TiCoCuSb (I41/amd)

The starting structure is that of TiCu2P (I41/amd), with the Cu on one of its sites replaced by Co, and P replaced by Sb.

Method
VASP relaxed the atoms and the lattice in PBE, with PBE PAW potentials (Ti_pv, Co, Cu, Sb), a 520 eV cutoff, Gaussian smearing of 0.1 eV and 7×7×7 k-points along the computed cell's own vectors. The spins are collinear and spin–orbit coupling is left out, so no moment has an orbital part. An atom's moment is the part within a sphere round it, so the atoms' moments needn't add up to the cell's. In a test, such moments on V to Ni lay typically 0.2 to 0.4 μB from measured ordered moments. In a test, a search of spin orders like the one below ended with antiparallel spins for three in four known antiferromagnets, and with parallel ones for seven in eight ferromagnets.

Computing times, on virtual CPUs of a shared server
Method | k-points | Work | Runs | Total CPU time
PBE (VASP) | 7×7×7 | 1 cell of 16 atoms, relaxed | 5 | 5.8 h
A total includes any relaxation, mostly from another method's geometry, and further runs for band edges, spin states, other properties or references, whose cells and meshes can differ.

The PBE formation energy is against the pure elements, each relaxed by the same method, and has no fitted corrections. In a test on known compounds, such values lay typically 0.05 eV per atom from measured enthalpies, and over 0.18 in one case of ten. It doesn't show whether the crystal is stable against other compounds.

Results
Property | Method and value
Net spin moment of the 16-atom cell | PBE gives 4.23 μB
Formation energy | PBE gives −0.124 eV/atom
Volume | PBE gives 15.82 Å³ per atom

In PBE the state given has parallel spins, and no gap or one of under 0.1 eV. Its spins started with sizes of 2.5 μB on Co. The crystal was first relaxed from a start with parallel spins, and two other patterns of signs were then tried at that geometry. The first state is the one given. The nearest other had antiparallel spins that cancel, and lay within 1 meV per atom of Co of it, above or below. So small a difference leaves the true order open. The relaxation kept the symmetry of the atoms and their starting spins. Any distortions of under 0.02 Å were then averaged out.

Structure
The crystal is tetragonal, I41/amd (No. 141, origin choice 1), with a = 4.011 Å, c = 31.477 Å. These and the sites are of the conventional cell, and the computed one has 16 atoms.

Element | Site | Position | Spin moment in PBE (μB)
Ti | 8e | 0, 0, 0.2937 | −0.14
Co | 8e | 0, 0, 0.4009 | 1.23
Cu | 8e | 0, 0, 0.1020 | 0.01
Sb | 8e | 0, 0, 0.2046 | 0.00